Relaxed structures: MgPt6Bi

In MgPt6Bi, one Pt atom in 24 (next to 4 Mg and 8 Pt) was replaced by Co or Ag. All runs used one cell of 32 atoms, in which the atoms and the lattice relaxed.

MgPt6Bi (P4/mmm), relaxed in r2SCAN:
{"group": "P4/mmm", "cell": {"a": 4.01, "c": 8.124}, "sites": [["Bi", "1b", 0, 0, 0.5], ["Mg", "1a", 0, 0, 0], ["Pt", "1c", 0.5, 0.5, 0], ["Pt", "1d", 0.5, 0.5, 0.5], ["Pt", "4i", 0, 0.5, 0.2348]]}

MgPt6Bi (P4/mmm), relaxed in PBEsol:
{"group": "P4/mmm", "cell": {"a": 3.993, "c": 8.064}, "sites": [["Bi", "1b", 0, 0, 0.5], ["Mg", "1a", 0, 0, 0], ["Pt", "1c", 0.5, 0.5, 0], ["Pt", "1d", 0.5, 0.5, 0.5], ["Pt", "4i", 0, 0.5, 0.2356]]}

MgPt6Bi (P4/mmm), relaxed in r2SCAN+rVV10:
{"group": "P4/mmm", "cell": {"a": 3.994, "c": 8.086}, "sites": [["Bi", "1b", 0, 0, 0.5], ["Mg", "1a", 0, 0, 0], ["Pt", "1c", 0.5, 0.5, 0], ["Pt", "1d", 0.5, 0.5, 0.5], ["Pt", "4i", 0, 0.5, 0.2351]]}

Co substituting for Pt (next to 4 Mg and 8 Pt) in MgPt6Bi (P4/mmm), 1 in 24, spin-polarized, relaxed in r2SCAN:
{"group": "I4/mmm", "cell": {"a": 8.004, "c": 16.246}, "sites": [["Bi", "8f", 0.25, 0.25, 0.25], ["Co", "2b", 0, 0, 0.5], ["Mg", "8h", 0.2477, 0.2477, 0], ["Pt", "2a", 0, 0, 0], ["Pt", "4c", 0, 0.5, 0], ["Pt", "4d", 0, 0.5, 0.25], ["Pt", "4e", 0, 0, 0.2516], ["Pt", "16n", 0, 0.2458, 0.3859], ["Pt", "16n", 0, 0.2512, 0.1176]]}

Co substituting for Pt (next to 4 Mg and 8 Pt) in MgPt6Bi (P4/mmm), 1 in 24, spin-polarized, relaxed in PBEsol:
{"group": "I4/mmm", "cell": {"a": 7.968, "c": 16.097}, "sites": [["Bi", "8f", 0.25, 0.25, 0.25], ["Co", "2b", 0, 0, 0.5], ["Mg", "8h", 0.2487, 0.2487, 0], ["Pt", "2a", 0, 0, 0], ["Pt", "4c", 0, 0.5, 0], ["Pt", "4d", 0, 0.5, 0.25], ["Pt", "4e", 0, 0, 0.2508], ["Pt", "16n", 0, 0.2456, 0.3855], ["Pt", "16n", 0, 0.2512, 0.1179]]}

Co substituting for Pt (next to 4 Mg and 8 Pt) in MgPt6Bi (P4/mmm), 1 in 24, spin-polarized, relaxed in r2SCAN+rVV10:
{"group": "I4/mmm", "cell": {"a": 7.974, "c": 16.16}, "sites": [["Bi", "8f", 0.25, 0.25, 0.25], ["Co", "2b", 0, 0, 0.5], ["Mg", "8h", 0.2479, 0.2479, 0], ["Pt", "2a", 0, 0, 0], ["Pt", "4c", 0, 0.5, 0], ["Pt", "4d", 0, 0.5, 0.25], ["Pt", "4e", 0, 0, 0.2513], ["Pt", "16n", 0, 0.2459, 0.3856], ["Pt", "16n", 0, 0.2512, 0.1178]]}

Ag substituting for Pt (next to 4 Mg and 8 Pt) in MgPt6Bi (P4/mmm), 1 in 24, relaxed in r2SCAN:
{"group": "I4/mmm", "cell": {"a": 8.024, "c": 16.299}, "sites": [["Ag", "2b", 0, 0, 0.5], ["Bi", "8f", 0.25, 0.25, 0.25], ["Mg", "8h", 0.2488, 0.2488, 0], ["Pt", "2a", 0, 0, 0], ["Pt", "4c", 0, 0.5, 0], ["Pt", "4d", 0, 0.5, 0.25], ["Pt", "4e", 0, 0, 0.2502], ["Pt", "16n", 0, 0.2501, 0.1169], ["Pt", "16n", 0, 0.2508, 0.3812]]}

Ag substituting for Pt (next to 4 Mg and 8 Pt) in MgPt6Bi (P4/mmm), 1 in 24, relaxed in PBEsol:
{"group": "I4/mmm", "cell": {"a": 7.99, "c": 16.171}, "sites": [["Ag", "2a", 0, 0, 0], ["Bi", "8f", 0.25, 0.25, 0.25], ["Mg", "8h", 0.2492, 0.2492, 0.5], ["Pt", "2b", 0, 0, 0.5], ["Pt", "4c", 0, 0.5, 0], ["Pt", "4d", 0, 0.5, 0.25], ["Pt", "4e", 0, 0, 0.25], ["Pt", "16n", 0, 0.25, 0.3826], ["Pt", "16n", 0, 0.2508, 0.1192]]}

Ag substituting for Pt (next to 4 Mg and 8 Pt) in MgPt6Bi (P4/mmm), 1 in 24, relaxed in r2SCAN+rVV10:
{"group": "I4/mmm", "cell": {"a": 7.993, "c": 16.216}, "sites": [["Ag", "2b", 0, 0, 0.5], ["Bi", "8f", 0.25, 0.25, 0.25], ["Mg", "8h", 0.2489, 0.2489, 0], ["Pt", "2a", 0, 0, 0], ["Pt", "4c", 0, 0.5, 0], ["Pt", "4d", 0, 0.5, 0.25], ["Pt", "4e", 0, 0, 0.2501], ["Pt", "16n", 0, 0.25, 0.1171], ["Pt", "16n", 0, 0.2507, 0.3811]]}
